Relaxed structures: CsNbF6

Films of CsNbF6 with (11-20) faces were cut to different thicknesses. Each has the bulk's composition, and bare surfaces. The in-plane lattice was held at the bulk's, and all atoms relaxed.

The (11-20) surface of CsNbF6 (R-3), 4.0 Å film, relaxed in PBEsol (Quantum ESPRESSO):
8
Lattice="5.3435 0.0004 0 -1.2139 7.0107 0 0 0 15.9162" pbc="T T F"
F 3.648 0.959 6.637
F 0.513 6.029 6.631
F 1.364 1.393 7.931
Nb 2.672 0 7.958
Cs -0.607 3.505 7.958
F 2.766 5.618 7.985
F 3.616 0.982 9.285
F 0.482 6.052 9.279

The (11-20) surface of CsNbF6 (R-3), 8.0 Å film, relaxed in PBEsol (Quantum ESPRESSO):
16
Lattice="5.3435 0.0004 0 -1.2139 7.0107 0 0 0 19.9034" pbc="T T F"
F 3.805 0.767 6.512
F 0.257 6.264 6.554
F 2.4 5.344 7.782
Nb 1.458 7.004 7.802
F 1.728 1.653 7.87
Cs 4.731 3.503 8.151
F 3.864 0.637 9.168
F 0.334 6.33 9.211
F 0.873 2.869 10.735
F 3.189 4.186 10.693
Cs 0.006 0.003 11.753
F 3.009 1.853 12.033
Nb 2.065 3.512 12.101
F 1.123 5.173 12.121
F 3.266 4.252 13.35
F 0.931 2.738 13.391

The (11-20) surface of CsNbF6 (R-3), 12.0 Å film, relaxed in PBEsol (Quantum ESPRESSO):
24
Lattice="5.3435 0.0004 0 -1.2139 7.0107 0 0 0 23.8906" pbc="T T F"
F 3.676 0.841 6.534
F 0.122 6.392 6.731
F 2.346 5.335 7.661
Nb 2.681 0.003 7.905
Cs 4.732 3.515 8.03
F 1.791 1.68 8.156
F 4.032 0.537 9.152
F 0.466 6.277 9.364
F 3.08 4.18 10.481
F 0.632 3.038 10.779
F 2.795 1.767 11.693
Cs 0 0 11.945
Nb 2.065 3.506 11.945
F 1.334 5.244 12.198
F 3.497 3.973 13.112
F 1.049 2.831 13.41
F 3.663 0.734 14.527
F 0.098 6.474 14.739
F 2.339 5.331 15.735
Cs -0.603 3.496 15.86
Nb 1.449 7.008 15.986
F 1.784 1.676 16.23
F 4.008 0.619 17.159
F 0.454 6.17 17.357
